Ta5V5Ru2 (Pmmm)

This crystal was modelled from V5Ru (Cmmm) by making a 1 + 1 superlattice of V and Ta (100) planes ({110} on the underlying cubic axes).

We optimised the atoms and lattice with plane-wave r2SCAN in our DFT code, keeping the symmetry. For comparison we relaxed it with the hybrid HSE06 (our DFT code), PBEsol (our DFT code) and the machine-learned potential PET-MAD-S 1.6.

Computing times, on virtual CPUs of a shared AMD EPYC server
Method | k-points | One run
r2SCAN (our DFT code) | 7×7×3 | 70 s on 1 CPU
r2SCAN (VASP) | 7×7×3 | not given
PBEsol (our DFT code) | 7×7×3 | 32 s on 1 CPU
MS-PBEl (VASP) | 7×7×3 | not given
r2SCAN+SOC (our DFT code) | 7×7×3 | 77 s on 2 CPUs
HSE06 (our DFT code) | 7×7×3 | 56 s on 6 CPUs
HISS (our DFT code) | 7×7×3 | 66 s on 6 CPUs
PET-MAD-S 1.6 | n/a | under 1 s on 1 CPU
One run is the wall time to compute the 12-atom cell from scratch, at fixed geometry with those k-points, plus any analysis of its bands, orbitals and charges, which differs between methods.

HSE06 tends to make a metal's bands too wide and its moments too large, so a GGA is often nearer to measurement. The density of states is a broadened average over interpolated bands, and can be 20% or more from the value at the Fermi level itself.

The crystal is orthorhombic (Pmmm). Its primitive cell in fractional coordinates:
a, b, c = 4.459, 4.327, 9.479 Å; α, β, γ = 90°, 90°, 90°
Ta 0 0 0
Ta 0 0 0.3384
Ta 0 0 0.6616
Ta 0.5 0 0.1661
Ta 0.5 0 0.8339
V 0 0.5 0.5
V 0 0.5 0.8306
V 0 0.5 0.1694
V 0.5 0.5 0.6574
V 0.5 0.5 0.3426
Ru 0.5 0 0.5
Ru 0.5 0.5 0

Property | r2SCAN | HSE06 | PBEsol | PET-MAD-S 1.6
Formation energy (eV/atom) | −0.155 | −0.198 | −0.132 | −0.158
Volume per atom (Å³) | 15.24 | 15.14 | 14.95 | 15.33
Bulk modulus (GPa) | n/a | n/a | 224 | 178
Density of states within 0.4 eV of E_F (states/eV per atom) | 0.93 | 0.73 | 0.93 | n/a
Shear modulus (GPa) | n/a | n/a | 78 | 78
Debye temperature from elasticity (K) | n/a | n/a | 337 | 338

It has no band gap in r2SCAN, and the states at the Fermi level are mainly V d and Ta d. It has none in HSE06 or HISS either.

At 0 K, PBEsol finds no imaginary vibration at the zone centre.